Crystal record: MgZn4Se4Te (Cm)

The starting structure is that of ZnSe (F-43m), with 1/5 of the Zn replaced by Mg and 1/5 of the Se replaced by Te in one ordered arrangement.

Method
HSE06: hybrid DFT (our DFT code), gave the structure
r2SCAN: meta-GGA DFT (our DFT code), relaxed for itself
PET-OMAD-S: machine-learned potential, relaxed for itself

Computing times, on virtual CPUs of a shared AMD EPYC server
Method | k-points | One run
HSE06 (our DFT code) | 7×7×7 | 1.9 min on 16 CPUs
HSE06 (VASP) | 4×4×4 | not given
r2SCAN (our DFT code) | 7×7×7 | 2 min on 4 CPUs
mBEEF (VASP) | 7×7×7 | not given
r2SCAN+D3(BJ) (our DFT code) | 7×7×7 | 2.8 min on 1 CPU
HISS (our DFT code) | 4×4×4 | 2.7 min on 2 CPUs
PET-OMAD-S | n/a | under 1 s on 1 CPU
One run is the wall time to compute the 10-atom cell from scratch, at fixed geometry with those k-points, plus any analysis of its bands, orbitals and charges, which differs between methods. Semilocal runs correct the energies, forces and stresses of HSE06 (VASP) for a coarse k-mesh, and a single run's time leaves them out.

Spin-orbit coupling is left out of the properties listed below, though the crystal holds Te.

Properties
Property | HSE06 | r2SCAN | PET-OMAD-S
Band gap (eV) | 2.16 | 1.78 | n/a
Formation energy (eV/atom) | −0.916 | −0.899 | −0.714
Volume per atom (Å³) | 24.92 | 24.55 | 24.19
Bulk modulus (GPa) | n/a | n/a | 55

In HSE06 the gap is direct; the valence edge is mainly Te p and Se p; the conduction edge is mainly Zn s and Se s. Local-orbital PBEsol in the program GPAW disagrees on the band gap, giving 1.07 eV. PBEsol in our DFT code disagrees on the band gap, giving 1.17 eV.

Stability
At 0 K, PBEsol in our DFT code finds no imaginary vibration at the zone centre.

Structure
{"space_group": "Cm (No. 8)", "abc_angstrom": [13.716, 4.132, 10.123], "angles": [90, 119.71, 90], "sites": [["Mg", "2a", 0.8028, 0, 0.2033], ["Zn", "2a", 0.0008, 0, 0.9959], ["Zn", "2a", 0.3901, 0, 0.6035], ["Zn", "2a", 0.2073, 0, 0.8115], ["Zn", "2a", 0.5997, 0, 0.3868], ["Se", "2a", 0.4017, 0, 0.8552], ["Se", "2a", 0.7989, 0, 0.456], ["Se", "2a", 0.1977, 0, 0.0486], ["Se", "2a", 0.0042, 0, 0.243], ["Te", "2a", 0.5968, 0, 0.6461]]}